Relaxed structures: InGa2AlO6

One point defect at a time was put into InGa2AlO6: Ga vacancy (site 2 of 2); In vacancy. The perfect cell has 40 atoms. Its lattice was held, and the atoms relaxed.

A neutral Ga vacancy (site 2 of 2) in InGa2AlO6 (R3), 40-atom cell, spin-polarized, relaxed in PBE (VASP):
{"group": "R3", "cell": {"a": 10.265, "c": 13.82}, "sites": [["Al", "3a", 0, 0, 0.6504], ["Al", "9b", 0.0033, 0.5108, 0.6495], ["Ga", "3a", 0, 0, 0.8591], ["Ga", "9b", 0.161, 0.3337, 0.6835], ["Ga", "9b", 0.1679, 0.3395, 0.203], ["In", "3a", 0, 0, 0.1682], ["In", "9b", 0.0007, 0.5043, 0.1357], ["O", "9b", 0.0073, 0.6902, 0.0718], ["O", "9b", 0.0097, 0.3429, 0.5891], ["O", "9b", 0.0102, 0.1484, 0.7429], ["O", "9b", 0.0147, 0.8456, 0.5827], ["O", "9b", 0.018, 0.1883, 0.0773], ["O", "9b", 0.1582, 0.4448, 0.0866], ["O", "9b", 0.1593, 0.6695, 0.9174], ["O", "9b", 0.1667, 0.6754, 0.5839]]}

A neutral In vacancy in InGa2AlO6 (R3), 40-atom cell, spin-polarized, relaxed in PBE (VASP):
{"group": "R3", "cell": {"a": 10.265, "c": 13.82}, "sites": [["Al", "3a", 0, 0, 0.6504], ["Al", "9b", 0.0015, 0.5021, 0.6504], ["Ga", "3a", 0, 0, 0.3252], ["Ga", "3a", 0, 0, 0.8615], ["Ga", "9b", 0.0014, 0.502, 0.3538], ["Ga", "9b", 0.0135, 0.5091, 0.8611], ["In", "9b", 0.0043, 0.5018, 0.1397], ["O", "9b", 0.0063, 0.8346, 0.5874], ["O", "9b", 0.0077, 0.337, 0.5853], ["O", "9b", 0.0112, 0.1481, 0.7466], ["O", "9b", 0.0149, 0.6509, 0.7487], ["O", "9b", 0.0215, 0.2135, 0.0795], ["O", "9b", 0.1652, 0.6731, 0.59], ["O", "9b", 0.1701, 0.1613, 0.2568], ["O", "9b", 0.1795, 0.4832, 0.0754]]}
